Crystal record: Au4Cu2ZrPbTe8 (Amm2)

This crystal was built from Au2CuSnTe4 (I-42m) by replacing Sn by Pb, then replacing 50% of the Pb by Zr in an ordered pattern.

How was it computed?
We optimised the atoms and lattice with plane-wave r2SCAN in our DFT code, keeping the symmetry. For comparison we relaxed it with the hybrid HSE06 (our DFT code), PBEsol (our DFT code) and the machine-learned potential SevenNet-0.

Computing times, on virtual CPUs of a shared AMD EPYC server
Method | k-points | One run
r2SCAN (our DFT code) | 4×4×4 | 2.4 min on 2 CPUs
r2SCAN (VASP) | 4×4×4 | not given
PBEsol (our DFT code) | 4×4×4 | 2.8 min on 1 CPU
r2SCAN+rVV10 (our DFT code) | 4×4×4 | 83 s on 2 CPUs
HSE06 (our DFT code) | 4×4×4 | 2 min on 12 CPUs
HSEsol (our DFT code) | 4×4×4 | 2.1 min on 12 CPUs
SevenNet-0 | n/a | under 1 s on 1 CPU
One run is the wall time to compute the 16-atom cell from scratch, at fixed geometry with those k-points, plus any analysis of its bands, orbitals and charges, which differs between methods.

HSE06 tends to make a metal's bands too wide and its moments too large, so a GGA is often nearer to measurement. The density of states is a broadened average over interpolated bands, and can be 20% or more from the value at the Fermi level itself. A review of the runs doubts the density of states and band gap from HSE06 (our DFT code) and HSEsol (our DFT code), as the run may have ended in a false, metastable or unconverged electronic or spin state.

Where are the atoms?
The crystal is orthorhombic (Amm2). Its primitive cell in fractional coordinates:
a, b, c = 7.679, 7.679, 8.859 Å; α, β, γ = 90°, 90°, 109.56°
Cu 0.0011 0.9989 0
Cu 0.499 0.501 0.5
Zr 0.4995 0.5005 0
Pb 0.0016 0.9984 0.5
Te 0.3773 0.6227 0.7373
Te 0.8735 0.1265 0.2215
Te 0.8859 0.6443 0
Te 0.4069 0.1489 0.5
Te 0.3773 0.6227 0.2627
Te 0.8735 0.1265 0.7785
Te 0.3557 0.1141 0
Te 0.8511 0.5931 0.5
Au 0.9954 0.4967 0.2512
Au 0.5033 0.0046 0.7488
Au 0.9954 0.4967 0.7488
Au 0.5033 0.0046 0.2512

What does the calculation predict?
Method | Formation energy (eV/atom) | Volume per atom (Å³) | Density of states within 0.4 eV of E_F (states/eV per atom)
r2SCAN | −0.171 | 30.76 | 0.52
HSE06 | −0.188 | 30.83 | 0.44
PBEsol | −0.069 | 29.89 | 0.53
SevenNet-0 | −0.213 | 31.71 | n/a

It has no band gap in r2SCAN. It has none in HSE06 or HSEsol either.

What is known of its stability?
At 0 K, PBEsol finds a vibration that is very soft or unstable.